Relaxed structures: Ta5W4

Films of Ta5W4 with (110) faces were cut to different thicknesses. Each has the bulk's composition, and bare surfaces. The in-plane lattice was held at the bulk's, and all atoms relaxed.

The (110) surface of Ta5W4 (I4/mmm), 6.8 Å film, relaxed in r2SCAN:
9
Lattice="7.0659 -0.0012 0 -0.7356 3.1402 0 0 0 17.6168" pbc="T T F"
W 0 0 6.599
Ta 4.531 1.061 6.56
Ta 1.8 2.078 6.56
W 2.274 0.533 8.808
Ta -0.368 1.57 8.808
W 4.056 2.606 8.808
W 0 0 11.018
Ta 4.531 1.061 11.057
Ta 1.8 2.078 11.057

The (110) surface of Ta5W4 (I4/mmm), 6.8 Å film, relaxed in PBEsol:
9
Lattice="7.0244 0 0 -0.7307 3.1195 0 0 0 17.6168" pbc="T T F"
W 0 0 6.615
Ta 4.495 1.053 6.571
Ta 1.798 2.067 6.571
W 2.261 0.53 8.808
Ta -0.365 1.56 8.808
W 4.033 2.59 8.808
W 0 0 11.001
Ta 4.495 1.053 11.046
Ta 1.798 2.067 11.046

The (110) surface of Ta5W4 (I4/mmm), 13.7 Å film, relaxed in r2SCAN:
18
Lattice="7.0659 -0.0012 0 -0.7356 3.1402 0 0 0 24.456" pbc="T T F"
W 0 0 6.591
Ta 4.549 1.066 6.565
Ta 1.781 2.073 6.565
W 2.266 0.531 8.771
Ta -0.368 1.57 8.814
W 4.065 2.608 8.771
Ta 4.504 1.055 11.042
Ta 1.826 2.084 11.042
W 0 0 11.12
W -0.368 1.57 13.336
Ta 2.194 0.514 13.414
Ta 4.136 2.625 13.414
Ta 0 0 15.642
W 4.433 1.038 15.685
W 1.898 2.101 15.685
Ta 2.149 0.503 17.891
W -0.368 1.57 17.865
Ta 4.181 2.636 17.891

The (110) surface of Ta5W4 (I4/mmm), 13.7 Å film, relaxed in PBEsol:
18
Lattice="7.0244 0 0 -0.7307 3.1195 0 0 0 24.456" pbc="T T F"
W 0 0 6.631
Ta 4.507 1.056 6.587
Ta 1.787 2.064 6.587
W 2.251 0.527 8.79
Ta -0.365 1.56 8.829
W 4.043 2.592 8.79
W 0 0 11.121
Ta 4.473 1.048 11.054
Ta 1.821 2.072 11.054
W -0.365 1.56 13.335
Ta 2.186 0.512 13.402
Ta 4.107 2.607 13.402
Ta 0 0 15.627
W 4.408 1.033 15.666
W 1.885 2.087 15.666
W -0.365 1.56 17.825
Ta 2.152 0.504 17.869
Ta 4.142 2.615 17.869

The (110) surface of Ta5W4 (I4/mmm), 20.5 Å film, relaxed in r2SCAN:
27
Lattice="7.0659 -0.0012 0 -0.7356 3.1402 0 0 0 31.2953" pbc="T T F"
Ta 4.549 1.066 6.539
Ta 1.781 2.073 6.539
W 0 0 6.564
W 2.266 0.531 8.749
W 4.064 2.608 8.749
Ta -0.368 1.57 8.79
Ta 4.504 1.055 11.019
Ta 1.826 2.084 11.019
W 0 0 11.099
W -0.368 1.57 13.322
Ta 2.189 0.513 13.398
Ta 4.141 2.626 13.398
Ta 0 0 15.648
W 4.432 1.038 15.648
W 1.898 2.101 15.648
Ta 2.189 0.513 17.898
Ta 4.141 2.626 17.898
W -0.368 1.57 17.973
W 0 0 20.196
Ta 4.504 1.055 20.276
Ta 1.826 2.084 20.276
W 2.266 0.531 22.546
Ta -0.368 1.57 22.505
W 4.064 2.608 22.546
W 0 0 24.731
Ta 4.549 1.066 24.756
Ta 1.781 2.073 24.756

The (110) surface of Ta5W4 (I4/mmm), 20.5 Å film, relaxed in PBEsol:
27
Lattice="7.0244 0 0 -0.7307 3.1195 0 0 0 31.2953" pbc="T T F"
W 0 0 6.627
Ta 4.509 1.056 6.584
Ta 1.785 2.063 6.584
W 2.252 0.527 8.789
Ta -0.365 1.56 8.828
W 4.042 2.592 8.789
W 0 0 11.12
Ta 4.473 1.048 11.051
Ta 1.821 2.072 11.051
W -0.365 1.56 13.34
Ta 2.181 0.511 13.405
Ta 4.112 2.609 13.405
Ta 0 0 15.648
W 4.411 1.033 15.648
W 1.883 2.086 15.648
Ta 2.181 0.511 17.89
Ta 4.112 2.609 17.89
W -0.365 1.56 17.955
W 0 0 20.175
Ta 4.473 1.048 20.244
Ta 1.821 2.072 20.244
W 2.252 0.527 22.506
Ta -0.365 1.56 22.467
W 4.042 2.592 22.506
W 0 0 24.668
Ta 4.509 1.056 24.712
Ta 1.785 2.063 24.712
